Relaxed structures: Zr5TaC2N4

One point defect at a time was put into Zr5TaC2N4: C vacancy; N vacancy (6-fold site); Ta vacancy. The perfect cell has 48 atoms. Its lattice was held, and the atoms relaxed.

Zr5TaC2N4 (P-6m2), relaxed in PBEsol:
{"group": "P-6m2", "cell": {"a": 3.157, "c": 16.453}, "sites": [["C", "2i", "2/3", "1/3", 0.2519], ["N", "2i", "2/3", "1/3", 0.0818], ["N", "2i", "2/3", "1/3", 0.4233], ["Ta", "1d", "1/3", "2/3", 0.5], ["Zr", "1a", 0, 0, 0], ["Zr", "2g", 0, 0, 0.3318], ["Zr", "2h", "1/3", "2/3", 0.1673]]}

Zr5TaC2N4 (P-6m2), relaxed in r2SCAN+D3(BJ):
{"group": "P-6m2", "cell": {"a": 3.167, "c": 16.541}, "sites": [["C", "2i", "2/3", "1/3", 0.2521], ["N", "2i", "2/3", "1/3", 0.0817], ["N", "2i", "2/3", "1/3", 0.4232], ["Ta", "1d", "1/3", "2/3", 0.5], ["Zr", "1a", 0, 0, 0], ["Zr", "2g", 0, 0, 0.3315], ["Zr", "2h", "1/3", "2/3", 0.1676]]}

A neutral C vacancy in Zr5TaC2N4 (P-6m2), 48-atom cell, relaxed in r2SCAN:
{"group": "P3m1", "cell": {"a": 6.357, "c": 16.596}, "sites": [["C", "1a", 0, 0, 0.7479], ["C", "3d", 0.0001, 0.5, 0.748], ["C", "3d", 0.5002, 0.0003, 0.2521], ["N", "1a", 0, 0, 0.0873], ["N", "1a", 0, 0, 0.4187], ["N", "1a", 0, 0, 0.575], ["N", "1a", 0, 0, 0.9194], ["N", "3d", 0.0001, 0.5001, 0.082], ["N", "3d", 0.0006, 0.5003, 0.5763], ["N", "3d", 0.5001, 0.0002, 0.9185], ["N", "3d", 0.5001, 0.0002, 0.423], ["Ta", "1b", "1/3", "2/3", 0.5008], ["Ta", "3d", 0.3338, 0.1669, 0.499], ["Zr", "1b", "1/3", "2/3", 0.1696], ["Zr", "1b", "1/3", "2/3", 0.8322], ["Zr", "1c", "2/3", "1/3", 0.3292], ["Zr", "1c", "2/3", "1/3", 0.6679], ["Zr", "1c", "2/3", "1/3", 0.9994], ["Zr", "3d", 0.1667, 0.3334, 0.0005], ["Zr", "3d", 0.1668, 0.3335, 0.6689], ["Zr", "3d", 0.1709, 0.3418, 0.335], ["Zr", "3d", 0.3338, 0.1669, 0.832], ["Zr", "3d", 0.34, 0.17, 0.1648]]}

A neutral C vacancy in Zr5TaC2N4 (P-6m2), 48-atom cell, relaxed in PBEsol:
{"group": "P3m1", "cell": {"a": 6.314, "c": 16.453}, "sites": [["C", "1a", 0, 0, 0.7481], ["C", "3d", 0, 0.5, 0.7482], ["C", "3d", 0.5001, 0.0002, 0.2519], ["N", "1a", 0, 0, 0.0872], ["N", "1a", 0, 0, 0.4189], ["N", "1a", 0, 0, 0.5751], ["N", "1a", 0, 0, 0.9191], ["N", "3d", 0.0002, 0.5001, 0.423], ["N", "3d", 0.0005, 0.5003, 0.5763], ["N", "3d", 0.5, 0, 0.9185], ["N", "3d", 0.5002, 0.0004, 0.0822], ["Ta", "1b", "1/3", "2/3", 0.5008], ["Ta", "3d", 0.3336, 0.1668, 0.499], ["Zr", "1b", "1/3", "2/3", 0.1691], ["Zr", "1b", "1/3", "2/3", 0.8325], ["Zr", "1c", "2/3", "1/3", 0.3299], ["Zr", "1c", "2/3", "1/3", 0.6674], ["Zr", "1c", "2/3", "1/3", 0.9995], ["Zr", "3d", 0.1666, 0.3333, 0.0004], ["Zr", "3d", 0.1668, 0.3335, 0.6684], ["Zr", "3d", 0.1706, 0.3413, 0.3353], ["Zr", "3d", 0.3338, 0.1669, 0.8324], ["Zr", "3d", 0.3396, 0.1698, 0.1646]]}

A neutral C vacancy in Zr5TaC2N4 (P-6m2), 48-atom cell, relaxed in r2SCAN+D3(BJ):
{"group": "P3m1", "cell": {"a": 6.334, "c": 16.541}, "sites": [["C", "1b", "1/3", "2/3", 0.748], ["C", "3d", 0.333, 0.1665, 0.252], ["C", "3d", 0.3334, 0.1667, 0.748], ["N", "1b", "1/3", "2/3", 0.0872], ["N", "1b", "1/3", "2/3", 0.4187], ["N", "1b", "1/3", "2/3", 0.5751], ["N", "1b", "1/3", "2/3", 0.9193], ["N", "3d", 0.3331, 0.1666, 0.4229], ["N", "3d", 0.3332, 0.1666, 0.9185], ["N", "3d", 0.3334, 0.1667, 0.0821], ["N", "3d", 0.3339, 0.167, 0.5764], ["Ta", "1c", "2/3", "1/3", 0.5007], ["Ta", "3d", 0.1664, 0.3329, 0.499], ["Zr", "1a", 0, 0, 0.3295], ["Zr", "1a", 0, 0, 0.6678], ["Zr", "1a", 0, 0, 0.9995], ["Zr", "1c", "2/3", "1/3", 0.1695], ["Zr", "1c", "2/3", "1/3", 0.8323], ["Zr", "3d", 0.1635, 0.327, 0.165], ["Zr", "3d", 0.1665, 0.3329, 0.8321], ["Zr", "3d", 0.5, 0, 0.0005], ["Zr", "3d", 0.5001, 0.0001, 0.6687], ["Zr", "3d", 0.504, 0.008, 0.3349]]}

A neutral N vacancy (6-fold site) in Zr5TaC2N4 (P-6m2), 48-atom cell, relaxed in r2SCAN:
{"group": "P3m1", "cell": {"a": 6.357, "c": 16.596}, "sites": [["C", "1a", 0, 0, 0.2512], ["C", "1a", 0, 0, 0.7526], ["C", "3d", 0.0002, 0.5001, 0.2522], ["C", "3d", 0.5002, 0.0004, 0.7478], ["N", "1a", 0, 0, 0.0765], ["N", "1a", 0, 0, 0.4231], ["N", "1a", 0, 0, 0.577], ["N", "3d", 0.0003, 0.5002, 0.423], ["N", "3d", 0.0003, 0.5002, 0.9186], ["N", "3d", 0.0004, 0.5002, 0.5766], ["N", "3d", 0.5003, 0.0005, 0.0825], ["Ta", "1b", "1/3", "2/3", 0.4995], ["Ta", "3d", 0.333, 0.1665, 0.4997], ["Zr", "1b", "1/3", "2/3", 0.1683], ["Zr", "1b", "1/3", "2/3", 0.8329], ["Zr", "1c", "2/3", "1/3", 0.3321], ["Zr", "1c", "2/3", "1/3", 0.6673], ["Zr", "1c", "2/3", "1/3", 0.9982], ["Zr", "3d", 0.1662, 0.3325, 0.669], ["Zr", "3d", 0.1663, 0.3326, 0.3315], ["Zr", "3d", 0.1704, 0.3407, 0.0026], ["Zr", "3d", 0.3332, 0.1666, 0.167], ["Zr", "3d", 0.3395, 0.1698, 0.8305]]}

A neutral N vacancy (6-fold site) in Zr5TaC2N4 (P-6m2), 48-atom cell, relaxed in PBEsol:
{"group": "P3m1", "cell": {"a": 6.314, "c": 16.453}, "sites": [["C", "1b", "1/3", "2/3", 0.2511], ["C", "1b", "1/3", "2/3", 0.7527], ["C", "3d", 0.3327, 0.1664, 0.7481], ["C", "3d", 0.3332, 0.1666, 0.2519], ["N", "1b", "1/3", "2/3", 0.0767], ["N", "1b", "1/3", "2/3", 0.4233], ["N", "1b", "1/3", "2/3", 0.577], ["N", "3d", 0.3333, 0.1667, 0.0825], ["N", "3d", 0.3336, 0.1668, 0.9184], ["N", "3d", 0.3337, 0.1668, 0.4231], ["N", "3d", 0.3339, 0.1669, 0.5766], ["Ta", "1c", "2/3", "1/3", 0.4995], ["Ta", "3d", 0.1667, 0.3335, 0.4998], ["Zr", "1a", 0, 0, 0.3325], ["Zr", "1a", 0, 0, 0.6671], ["Zr", "1a", 0, 0, 0.9985], ["Zr", "1c", "2/3", "1/3", 0.168], ["Zr", "1c", "2/3", "1/3", 0.8331], ["Zr", "3d", 0.0006, 0.5003, 0.3319], ["Zr", "3d", 0.0008, 0.5004, 0.6684], ["Zr", "3d", 0.1636, 0.3272, 0.8307], ["Zr", "3d", 0.1668, 0.3336, 0.1667], ["Zr", "3d", 0.5036, 0.0071, 0.0026]]}

A neutral N vacancy (6-fold site) in Zr5TaC2N4 (P-6m2), 48-atom cell, relaxed in r2SCAN+D3(BJ):
{"group": "P3m1", "cell": {"a": 6.334, "c": 16.541}, "sites": [["C", "1b", "1/3", "2/3", 0.2512], ["C", "1b", "1/3", "2/3", 0.7526], ["C", "3d", 0.3329, 0.1664, 0.7479], ["C", "3d", 0.3335, 0.1667, 0.2521], ["N", "1b", "1/3", "2/3", 0.0766], ["N", "1b", "1/3", "2/3", 0.4231], ["N", "1b", "1/3", "2/3", 0.5772], ["N", "3d", 0.3328, 0.1664, 0.0824], ["N", "3d", 0.3336, 0.1668, 0.4229], ["N", "3d", 0.3337, 0.1668, 0.9186], ["N", "3d", 0.3338, 0.1669, 0.5767], ["Ta", "1c", "2/3", "1/3", 0.4996], ["Ta", "3d", 0.1668, 0.3336, 0.4998], ["Zr", "1a", 0, 0, 0.3322], ["Zr", "1a", 0, 0, 0.6673], ["Zr", "1a", 0, 0, 0.9983], ["Zr", "1c", "2/3", "1/3", 0.1682], ["Zr", "1c", "2/3", "1/3", 0.8329], ["Zr", "3d", 0.0007, 0.5004, 0.3316], ["Zr", "3d", 0.0009, 0.5004, 0.6689], ["Zr", "3d", 0.1637, 0.3275, 0.8307], ["Zr", "3d", 0.1668, 0.3335, 0.1669], ["Zr", "3d", 0.5035, 0.007, 0.0024]]}

A neutral Ta vacancy in Zr5TaC2N4 (P-6m2), 48-atom cell, relaxed in r2SCAN:
{"group": "P-6m2", "cell": {"a": 6.357, "c": 16.596}, "sites": [["C", "2i", "2/3", "1/3", 0.2537], ["C", "6n", 0.1649, 0.3298, 0.2518], ["N", "2i", "2/3", "1/3", 0.0817], ["N", "2i", "2/3", "1/3", 0.4247], ["N", "6n", 0.1668, 0.3336, 0.0816], ["N", "6n", 0.1802, 0.3604, 0.4206], ["Ta", "3k", 0.0263, 0.5131, 0.5], ["Zr", "1c", "1/3", "2/3", 0], ["Zr", "2g", 0, 0, 0.169], ["Zr", "2h", "1/3", "2/3", 0.3296], ["Zr", "3j", 0.3329, 0.1665, 0], ["Zr", "6n", 0.3307, 0.1653, 0.3351], ["Zr", "6n", 0.5004, 0.0008, 0.1694]]}

A neutral Ta vacancy in Zr5TaC2N4 (P-6m2), 48-atom cell, relaxed in PBEsol:
{"group": "P-6m2", "cell": {"a": 6.314, "c": 16.453}, "sites": [["C", "2i", "2/3", "1/3", 0.2538], ["C", "6n", 0.1649, 0.3298, 0.2519], ["N", "2i", "2/3", "1/3", 0.082], ["N", "2i", "2/3", "1/3", 0.425], ["N", "6n", 0.1668, 0.3336, 0.0819], ["N", "6n", 0.1789, 0.3578, 0.4207], ["Ta", "3k", 0.0204, 0.5102, 0.5], ["Zr", "1c", "1/3", "2/3", 0], ["Zr", "2g", 0, 0, 0.1687], ["Zr", "2h", "1/3", "2/3", 0.3305], ["Zr", "3j", 0.3332, 0.1666, 0], ["Zr", "6n", 0.3307, 0.1653, 0.3362], ["Zr", "6n", 0.5005, 0.001, 0.1693]]}

A neutral Ta vacancy in Zr5TaC2N4 (P-6m2), 48-atom cell, relaxed in r2SCAN+D3(BJ):
{"group": "P-6m2", "cell": {"a": 6.334, "c": 16.541}, "sites": [["C", "2i", "2/3", "1/3", 0.2538], ["C", "6n", 0.1649, 0.3298, 0.2518], ["N", "2i", "2/3", "1/3", 0.0818], ["N", "2i", "2/3", "1/3", 0.4248], ["N", "6n", 0.1668, 0.3336, 0.0817], ["N", "6n", 0.1796, 0.3592, 0.4206], ["Ta", "3k", 0.0249, 0.5125, 0.5], ["Zr", "1c", "1/3", "2/3", 0], ["Zr", "2g", 0, 0, 0.169], ["Zr", "2h", "1/3", "2/3", 0.3298], ["Zr", "3j", 0.333, 0.1665, 0], ["Zr", "6n", 0.3305, 0.1652, 0.3354], ["Zr", "6n", 0.5004, 0.0009, 0.1694]]}
